Crystal record: Ca3Sc3Sn2TaO14 (P321)

This crystal was modelled from Ca3Ga3Si2TaO14 (P321) by replacing Ga by Sc, then replacing Si by Sn.

Structure relaxed by HSE06 in the program VASP. Relaxed separately: r2SCAN (VASP) and the machine-learned potential MACE-MPA-0.

Computing times, on virtual CPUs of a shared Intel Xeon server
Method | k-points | One run
HSE06 (VASP) | 2×2×3 | 18 min on 16 CPUs
r2SCAN (VASP) | 3×3×4 | 6.2 min on 4 CPUs
TPSS (VASP) | 3×3×4 | 12 min on 2 CPUs
TM (VASP) | 3×3×4 | 35 min on 4 CPUs
Hartree-Fock (VASP) | 2×2×3 | 18 min on 16 CPUs
HSE06+BSE (VASP) | 3×3×4 | 26 min on 16 CPUs
MACE-MPA-0 | n/a | under 1 s on 1 CPU
One run is the wall time to compute the 23-atom cell from scratch, at fixed geometry with those k-points, plus any analysis of its bands, orbitals and charges, which differs between methods. Semilocal runs correct the energies, forces and stresses of HSE06 (VASP) for a coarse k-mesh, and a single run's time leaves them out. The time of a method with +BSE in its name includes its semilocal bands and screening, but not the run whose gap it borrows.

The HSE06 k-mesh is coarse, which can put its gap about 0.05 eV off.

The crystal is trigonal (P321). Its primitive cell in extended XYZ format, in Å:
23
Lattice="8.394 0 0 -4.197 7.2694 0 0 0 5.3012" pbc="T T T"
O 0 4.846 0.97
O 4.197 2.423 4.331
O -0.542 1.429 1.282
O 3.231 6.085 1.282
O -2.688 7.025 1.282
O 1.509 0.245 4.019
O 3.655 5.841 4.019
O 7.428 1.184 4.019
O -1.757 4.808 3.746
O 0.911 3.344 3.746
O 0.845 6.387 3.746
O 5.042 0.883 1.555
O 2.44 2.461 1.555
O 5.108 3.926 1.555
Sn 0 4.846 2.894
Sn 4.197 2.423 2.407
Ca 3.544 0 0
Ca -1.772 3.069 0
Ca 2.425 4.2 0
Sc 6.491 0 2.651
Sc -3.246 5.621 2.651
Sc 0.951 1.648 2.651
Ta 0 0 0

Property | HSE06 | r2SCAN | MACE-MPA-0
Band gap (eV) | 4.70 | 3.55 | n/a
Formation energy (eV/atom) | −2.873 | −3.009 | −2.906
Volume per atom (Å³) | 14.06 | 14.05 | 14.43
Harmonic-mean electron mass (m_e) | n/a | 0.576 | n/a

In HSE06 the gap is direct; the valence edge is mainly O p; the conduction edge is mainly O p, Sn s and O s. Hartree-Fock typically makes a semiconductor's gap 5.9 eV too wide. Hartree-Fock in the program VASP disagrees on the band gap, giving 12.90 eV. Excitons were added by the Bethe-Salpeter equation (HSE06+BSE, in VASP), on PBEsol bands moved rigidly to the gap of HSE06. The equation's k-mesh and limited bands can put its refractive index 5% off, or 10% near the absorption edge. HSE06's gap is often 1 to 3 eV too narrow in a wide-gap crystal, and about 1 eV in a thin film, which puts the excitons too low by as much, and an index up to 15% too high. In HSE06+BSE, the mean refractive index at 589 nm is 2.03.

At 0 K, MACE-MPA-0 finds it unstable, with imaginary vibration at the zone centre (down to 63i cm⁻¹).